Relaxed structures: TiSe

Superlattices of TiSe and TiS were built with (0001) interfaces. Each has n planes of Se and then n of S, and n was varied. Each stands free: its atoms and lattice relaxed, so the two kinds of layer share one in-plane lattice. The two pure crystals are given unstrained, in the same structure.

TiSe (P-6m2), relaxed in r2SCAN (VASP):
{"group": "P-6m2", "cell": {"a": 3.42, "c": 3.383}, "sites": [["Se", "1b", 0, 0, 0.5], ["Ti", "1e", "2/3", "1/3", 0]]}

TiSe (P-6m2), relaxed in MS2 (GPAW):
{"group": "P-6m2", "cell": {"a": 3.398, "c": 3.374}, "sites": [["Se", "1b", 0, 0, 0.5], ["Ti", "1e", "2/3", "1/3", 0]]}

TiSe (P-6m2), relaxed in TM (VASP):
{"group": "P-6m2", "cell": {"a": 3.381, "c": 3.384}, "sites": [["Se", "1b", 0, 0, 0.5], ["Ti", "1e", "2/3", "1/3", 0]]}

Ti2SeS (P-6m2), 1 + 1 superlattice, relaxed in r2SCAN (VASP):
{"group": "P-6m2", "cell": {"a": 3.341, "c": 6.61}, "sites": [["S", "1a", 0, 0, 0], ["Se", "1b", 0, 0, 0.5], ["Ti", "2i", "2/3", "1/3", 0.2385]]}

Ti2SeS (P-6m2), 1 + 1 superlattice, relaxed in PBEsol (VASP):
{"group": "P-6m2", "cell": {"a": 3.293, "c": 6.556}, "sites": [["S", "1a", 0, 0, 0], ["Se", "1b", 0, 0, 0.5], ["Ti", "2i", "2/3", "1/3", 0.2382]]}

Ti2SeS (P-6m2), 1 + 1 superlattice, relaxed in MS2 (GPAW):
{"group": "P-6m2", "cell": {"a": 3.327, "c": 6.601}, "sites": [["S", "1a", 0, 0, 0], ["Se", "1b", 0, 0, 0.5], ["Ti", "2i", "2/3", "1/3", 0.2394]]}

Ti2SeS (P-6m2), 1 + 1 superlattice, relaxed in TM (VASP):
{"group": "P-6m2", "cell": {"a": 3.308, "c": 6.612}, "sites": [["S", "1a", 0, 0, 0], ["Se", "1b", 0, 0, 0.5], ["Ti", "2i", "2/3", "1/3", 0.2388]]}

Ti2SeS (P-6m2), 2 + 2 superlattice, relaxed in r2SCAN (VASP):
{"group": "P-6m2", "cell": {"a": 3.342, "c": 13.216}, "sites": [["S", "2g", 0, 0, 0.1206], ["Se", "2g", 0, 0, 0.3705], ["Ti", "1e", "2/3", "1/3", 0], ["Ti", "1f", "2/3", "1/3", 0.5], ["Ti", "2i", "2/3", "1/3", 0.2397]]}

Ti2SeS (P-6m2), 2 + 2 superlattice, relaxed in PBEsol (VASP):
{"group": "P-6m2", "cell": {"a": 3.294, "c": 13.109}, "sites": [["S", "2g", 0, 0, 0.1203], ["Se", "2g", 0, 0, 0.3702], ["Ti", "1e", "2/3", "1/3", 0], ["Ti", "1f", "2/3", "1/3", 0.5], ["Ti", "2i", "2/3", "1/3", 0.2393]]}

Ti2SeS (P-6m2), 2 + 2 superlattice, relaxed in TM (VASP):
{"group": "P-6m2", "cell": {"a": 3.308, "c": 13.226}, "sites": [["S", "2g", 0, 0, 0.1205], ["Se", "2g", 0, 0, 0.3704], ["Ti", "1e", "2/3", "1/3", 0], ["Ti", "1f", "2/3", "1/3", 0.5], ["Ti", "2i", "2/3", "1/3", 0.2398]]}

Ti2SeS (P-6m2), 3 + 3 superlattice, relaxed in r2SCAN (VASP):
{"group": "P-6m2", "cell": {"a": 3.341, "c": 19.831}, "sites": [["S", "1a", 0, 0, 0], ["S", "2g", 0, 0, 0.1606], ["Se", "1b", 0, 0, 0.5], ["Se", "2g", 0, 0, 0.3272], ["Ti", "2i", "2/3", "1/3", 0.0802], ["Ti", "2i", "2/3", "1/3", 0.2399], ["Ti", "2i", "2/3", "1/3", 0.4136]]}

Ti2SeS (P-6m2), 3 + 3 superlattice, relaxed in PBEsol (VASP):
{"group": "P-6m2", "cell": {"a": 3.293, "c": 19.671}, "sites": [["S", "1a", 0, 0, 0], ["S", "2g", 0, 0, 0.1603], ["Se", "1b", 0, 0, 0.5], ["Se", "2g", 0, 0, 0.3269], ["Ti", "2i", "2/3", "1/3", 0.08], ["Ti", "2i", "2/3", "1/3", 0.2395], ["Ti", "2i", "2/3", "1/3", 0.4134]]}

Ti2SeS (P-6m2), 4 + 4 superlattice, relaxed in r2SCAN (VASP):
{"group": "P-6m2", "cell": {"a": 3.341, "c": 26.435}, "sites": [["S", "2g", 0, 0, 0.0602], ["S", "2g", 0, 0, 0.1807], ["Se", "2g", 0, 0, 0.3056], ["Se", "2g", 0, 0, 0.4352], ["Ti", "1e", "2/3", "1/3", 0], ["Ti", "1f", "2/3", "1/3", 0.5], ["Ti", "2i", "2/3", "1/3", 0.1202], ["Ti", "2i", "2/3", "1/3", 0.2401], ["Ti", "2i", "2/3", "1/3", 0.3703]]}

Ti2SeS (P-6m2), 4 + 4 superlattice, relaxed in PBEsol (VASP):
{"group": "P-6m2", "cell": {"a": 3.294, "c": 26.219}, "sites": [["S", "2g", 0, 0, 0.06], ["S", "2g", 0, 0, 0.1802], ["Se", "2g", 0, 0, 0.3052], ["Se", "2g", 0, 0, 0.435], ["Ti", "1e", "2/3", "1/3", 0], ["Ti", "1f", "2/3", "1/3", 0.5], ["Ti", "2i", "2/3", "1/3", 0.12], ["Ti", "2i", "2/3", "1/3", 0.2396], ["Ti", "2i", "2/3", "1/3", 0.37]]}

TiS (P-6m2), relaxed in r2SCAN (VASP):
{"group": "P-6m2", "cell": {"a": 3.268, "c": 3.215}, "sites": [["S", "1b", 0, 0, 0.5], ["Ti", "1e", "2/3", "1/3", 0]]}

TiS (P-6m2), relaxed in MS2 (GPAW):
{"group": "P-6m2", "cell": {"a": 3.262, "c": 3.217}, "sites": [["S", "1b", 0, 0, 0.5], ["Ti", "1e", "2/3", "1/3", 0]]}

TiS (P-6m2), relaxed in TM (VASP):
{"group": "P-6m2", "cell": {"a": 3.243, "c": 3.216}, "sites": [["S", "1b", 0, 0, 0.5], ["Ti", "1e", "2/3", "1/3", 0]]}
